Relaxed structures: AlGaN2

In AlGaN2, every N atom was replaced by P, As or Sb. Each began in the structure of AlGaN2, and the atoms and the lattice relaxed within its symmetry.

AlGaP2 (P4/mmm), relaxed in PBEsol:
{"group": "P4/mmm", "cell": {"a": 3.576, "c": 5.085}, "sites": [["Al", "1a", 0, 0, 0], ["Ga", "1d", 0.5, 0.5, 0.5], ["P", "1b", 0, 0, 0.5], ["P", "1c", 0.5, 0.5, 0]]}
